Relaxed structures: MgZnO2

Biaxial strain was applied to MgZnO2 in the (001) plane. Positive strain is tensile. The atoms and the rest of the lattice relaxed, so that the only stress is the imposed one.

MgZnO2 (P-4m2), -0.5% biaxial strain in the (001) plane, relaxed in PBE (GPAW):
{"group": "P-4m2", "cell": {"a": 3.267, "c": 4.584}, "sites": [["Mg", "1a", 0, 0, 0], ["O", "2g", 0, 0.5, 0.754], ["Zn", "1c", 0.5, 0.5, 0.5]]}

MgZnO2 (P-4m2), +0.5% biaxial strain in the (001) plane, relaxed in PBE (GPAW):
{"group": "P-4m2", "cell": {"a": 3.299, "c": 4.514}, "sites": [["Mg", "1a", 0, 0, 0], ["O", "2g", 0, 0.5, 0.754], ["Zn", "1c", 0.5, 0.5, 0.5]]}

MgZnO2 (P-4m2), +1% biaxial strain in the (001) plane, relaxed in PBE (GPAW):
{"group": "P-4m2", "cell": {"a": 3.316, "c": 4.479}, "sites": [["Mg", "1a", 0, 0, 0], ["O", "2g", 0, 0.5, 0.7539], ["Zn", "1c", 0.5, 0.5, 0.5]]}

MgZnO2 (P-4m2), +1% biaxial strain in the (001) plane, other dimensions held, relaxed in PBE (GPAW):
{"group": "P-4m2", "cell": {"a": 3.316, "c": 4.549}, "sites": [["Mg", "1a", 0, 0, 0], ["O", "2g", 0, 0.5, 0.7538], ["Zn", "1c", 0.5, 0.5, 0.5]]}
